Crystal record: MoPt2Zn (P4/mmm)

MoPt2Zn was modelled from MoRh2Zn (P4/mmm) by replacing Rh by Pt.

Our DFT code relaxed the cell in r2SCAN, with our DFT code's soft PAW datasets, plane waves to 500 eV, Gaussian smearing of 0.1 eV. A copy was also relaxed with the hybrid HSE06 (our DFT code), PBEsol (our DFT code) and the hybrid HSE12+SOC (our DFT code).

Computing times, on virtual CPUs of a shared AMD EPYC server
Method | k-points | One run
r2SCAN (our DFT code) | 13×13×5 | 31 s on 1 CPU
r2SCAN (GPAW) | 13×13×5 | not given
PBEsol (our DFT code) | 13×13×5 | 18 s on 1 CPU
rMS-RPBEl (VASP) | 13×13×5 | not given
r2SCAN (our DFT code, second run) | 13×13×5 | 17 s on 1 CPU
HSE12+SOC (our DFT code) | 11×11×4 | 79 s on 8 CPUs
HSE06 (our DFT code) | 11×11×4 | 43 s on 2 CPUs
One run is the wall time to compute the 4-atom cell from scratch, at fixed geometry with those k-points, plus any analysis of its bands, orbitals and charges, which differs between methods.

The Fermi velocity is from interpolated bands, which at times puts it 10 to 20% too low. HSE06 tends to make a metal's bands too wide and its moments too large, so a GGA is often nearer to measurement. HSE12+SOC tends to make a metal's bands too wide and its moments too large, so a GGA is often nearer to measurement. HSE12 is a refit of the screened hybrid HSE06, with more exact exchange. The density of states is a broadened average over interpolated bands, and can be 20% or more from the value at the Fermi level itself.

Property | r2SCAN | HSE06 | PBEsol | HSE12+SOC
Formation energy (eV/atom) | −0.466 | −0.509 | −0.453 | n/a
Volume per atom (Å³) | 14.67 | 14.63 | 14.46 | 14.55
Bulk modulus (GPa) | n/a | 231 | 239 | n/a
Density of states at E_F (states/eV per atom) | 0.51 | 0.43 | 0.55 | 0.36
Shear modulus (GPa) | n/a | 113 | 109 | n/a
Debye temperature from elasticity (K) | n/a | 365 | 359 | n/a
Highest phonon at Γ (cm⁻¹) | 229 | 232 | 234 | 235
Mean Fermi velocity (10⁵ m/s) | 5.0 | 5.9 | 4.7 | 6.4

It has no band gap in r2SCAN, and the states at the Fermi level are mainly Mo d and Pt d. It has none in HSE12+SOC or HSE06 either.

At 0 K, r2SCAN finds no imaginary vibration at the zone centre, though the machine-learned potential PET-OMat-S finds it unstable, with imaginary vibration in a supercell of 64 atoms (down to 38i cm⁻¹).

The crystal is tetragonal (P4/mmm). Its primitive cell in extended XYZ format, in Å:
4
Lattice="2.7681 0 0 0 2.7681 0 0 0 7.6587" pbc="T T T"
Zn 0 0 3.829
Mo 0 0 0
Pt 1.384 1.384 1.955
Pt 1.384 1.384 5.704